Computed properties of W4Nb3 (R-3m)

W4Nb3 was built from Ta4Nb3 (R-3m) by replacing Ta by W.

How was it computed?
Our DFT code relaxed the cell in r2SCAN, with our DFT code's soft PAW datasets, plane waves to 500 eV, Gaussian smearing of 0.1 eV. A copy was also relaxed with the hybrid HSE06 (our DFT code).

Computing times, on virtual CPUs of a shared AMD EPYC server
Method | k-points | One run
r2SCAN (our DFT code) | 10×10×10 | 78 s on 1 CPU
SCAN (VASP) | 10×10×10 | not given
mBEEF (VASP) | 10×10×10 | not given
HSE06 (our DFT code) | 8×8×8 | 61 s on 8 CPUs
PBEsol+DMFT (w2dynamics) | 10×10×10 | not given
One run is the wall time to compute the 7-atom cell from scratch, at fixed geometry with those k-points, plus any analysis of its bands, orbitals and charges, which differs between methods. DMFT's k-points and times are for primitive cells, which can have fewer atoms, and one run covers its bands and all the iterations of its loop.

The resistivity is only the part that phonons cause in a perfect, ordered crystal, by the Boltzmann equation with harmonic phonons and no thermal expansion. In tests, half of 74 compounds measured 1.1 to 2 times r2SCAN's value, or 1.2 to 2.1 times PBEsol's, in part from their defects. A quarter measured more, carbides often several times as much, and a few about a third less than was computed. Spin-orbit coupling is left out, and can matter with W: in tests with Ta, W, Re, Ir and Pt, leaving it out put the resistivity 4 to 36% low. The mean over directions is the inverse of the mean conductivity, and is near a polycrystal's value. HSE06 tends to make a metal's bands too wide and its moments too large, so a GGA is often nearer to measurement.

Where are the atoms?
The crystal is trigonal (R-3m). Its primitive cell in fractional coordinates:
a, b, c = 4.54, 4.54, 7.051 Å; α, β, γ = 90°, 108.78°, 120°
Nb 0 0 0
Nb 0.8547 0.4274 0.2821
Nb 0.1453 0.5726 0.7179
W 0.2911 0.1455 0.4366
W 0.7089 0.8545 0.5634
W 0.5681 0.284 0.8521
W 0.4319 0.716 0.1479

What does the calculation predict?
Formation energy (eV/atom): r2SCAN gives −0.060, HSE06 gives −0.065
Volume per atom (Å³): r2SCAN gives 16.69, HSE06 gives 16.54
Resistivity from phonons at 300 K (mean over directions), in μΩ cm: r2SCAN gives 4.93

It has no band gap in r2SCAN, and the states at the Fermi level are mainly W d and Nb d. It has none in HSE06 either. Dynamical mean-field theory (PBEsol+DMFT in w2dynamics; U = 3 eV and J = 0.48 eV on Nb d) describes the paramagnet at 600 K. Such results depend on U and J. The paramagnet is a Fermi liquid. It has a mass enhancement of 1.0 and no large unscreened d moment.

What is known of its stability?
At 0 K, r2SCAN finds no imaginary vibration in a supercell of 448 atoms.